Crystal record: Ba2ScAlO5 (Imma)

Ba2ScAlO5 was built from Ba2InGaO5 (Ima2) by replacing Ga by Al, then replacing In by Sc.

Method
We optimised the atoms and lattice with plane-wave r2SCAN in our DFT code, keeping the symmetry. We then ran the hybrid HSE06 (VASP) on the result. For comparison we relaxed it with PBEsol (our DFT code) and the machine-learned potential MACE-MPA-0.

Computing times, on virtual CPUs of a shared AMD EPYC server
Method | k-points | One run
r2SCAN (our DFT code) | 4×4×4 | 62 s on 1 CPU
PBEsol (our DFT code) | 4×4×4 | 42 s on 1 CPU
SCAN+rVV10 (VASP) | 4×4×4 | not given
LAK (VASP) | 4×4×4 | not given
SCAN0 (VASP) | 2×2×2 | not given
HSE06 (VASP) | 2×2×2 | not given
MACE-MPA-0 | n/a | under 1 s on 1 CPU
One run is the wall time to compute the 18-atom cell from scratch, at fixed geometry with those k-points, plus any analysis of its bands, orbitals and charges, which differs between methods.

Properties
Property | Method and value
Band gap (eV) | r2SCAN gives 3.72, HSE06 gives 4.73, PBEsol gives 3.18
Formation energy (eV/atom) | r2SCAN gives −3.372, PBEsol gives −3.166, MACE-MPA-0 gives −3.197
Volume per atom (Å³) | r2SCAN gives 14.87, PBEsol gives 14.60, MACE-MPA-0 gives 15.40
Mean static permittivity | PBEsol gives 18.5
Bulk modulus (GPa) | PBEsol gives 118, MACE-MPA-0 gives 106
Harmonic-mean electron mass (m_e) | r2SCAN gives 0.615, PBEsol gives 0.570
Mean electronic permittivity | PBEsol gives 4.17
Shear modulus (GPa) | PBEsol gives 67, MACE-MPA-0 gives 63
Debye temperature from elasticity (K) | PBEsol gives 479, MACE-MPA-0 gives 468

In r2SCAN the gap is direct; the valence edge is mainly O p; the conduction edge is mainly Ba d and Ba s.

Stability
At 0 K, r2SCAN finds no imaginary vibration at the zone centre.

Structure
The crystal is orthorhombic, Imma (No. 74), with a = 5.830 Å, b = 15.162 Å, c = 6.057 Å. Its sites are O 4c (1/4, 1/4, 1/4), 8g (1/4, 0.0086, 1/4), 8h (0, 0.1472, 0.554); Al 4e (0, 1/4, 0.421); Sc 4b (0, 0, 1/2); Ba 8h (0, 0.6194, 0.012). Sc has 6 O at 2.11 to 2.26 Å; Al has 4 O at 1.75 to 1.79 Å.